Relaxed structures: Ti4Fe3Pd

One point defect at a time was put into Ti4Fe3Pd: Fe vacancy (site 2 of 3); Fe vacancy (site 3 of 3). The perfect cell has 32 atoms. Its lattice was held, and the atoms relaxed.

A neutral Fe vacancy (site 2 of 3) in Ti4Fe3Pd (P4/mmm), 32-atom cell, spin-polarized, relaxed in r2SCAN (doubtful):
{"group": "I4/mmm", "cell": {"a": 8.568, "c": 12.242}, "sites": [["Fe", "2b", 0, 0, 0.5], ["Fe", "4c", 0, 0.5, 0], ["Fe", "4d", 0, 0.5, 0.25], ["Fe", "4e", 0, 0, 0.252], ["Fe", "8f", 0.25, 0.25, 0.25], ["Pd", "8h", 0.2476, 0.2476, 0.5], ["Ti", "16n", 0, 0.248, 0.1307], ["Ti", "16n", 0, 0.2501, 0.3696]]}

A neutral Fe vacancy (site 2 of 3) in Ti4Fe3Pd (P4/mmm), 32-atom cell, spin-polarized, relaxed in PBEsol:
{"group": "I4/mmm", "cell": {"a": 8.36, "c": 12.071}, "sites": [["Fe", "2b", 0, 0, 0.5], ["Fe", "4c", 0, 0.5, 0], ["Fe", "4d", 0, 0.5, 0.25], ["Fe", "4e", 0, 0, 0.2531], ["Fe", "8f", 0.25, 0.25, 0.25], ["Pd", "8h", 0.2474, 0.2474, 0.5], ["Ti", "16n", 0, 0.2463, 0.1301], ["Ti", "16n", 0, 0.2511, 0.3698]]}

A neutral Fe vacancy (site 3 of 3) in Ti4Fe3Pd (P4/mmm), 32-atom cell, spin-polarized, relaxed in r2SCAN (doubtful):
{"group": "I4/mmm", "cell": {"a": 8.568, "c": 12.242}, "sites": [["Fe", "2a", 0, 0, 0], ["Fe", "4c", 0, 0.5, 0], ["Fe", "8f", 0.25, 0.25, 0.25], ["Fe", "8h", 0.248, 0.248, 0], ["Pd", "4d", 0, 0.5, 0.25], ["Pd", "4e", 0, 0, 0.2477], ["Ti", "16n", 0, 0.247, 0.3831], ["Ti", "16n", 0, 0.2508, 0.1198]]}

A neutral Fe vacancy (site 3 of 3) in Ti4Fe3Pd (P4/mmm), 32-atom cell, spin-polarized, relaxed in PBEsol:
{"group": "I4/mmm", "cell": {"a": 8.36, "c": 12.071}, "sites": [["Fe", "2a", 0, 0, 0], ["Fe", "4c", 0, 0.5, 0], ["Fe", "8f", 0.25, 0.25, 0.25], ["Fe", "8h", 0.2474, 0.2474, 0], ["Pd", "4d", 0, 0.5, 0.25], ["Pd", "4e", 0, 0, 0.2475], ["Ti", "16n", 0, 0.246, 0.3835], ["Ti", "16n", 0, 0.2513, 0.1204]]}
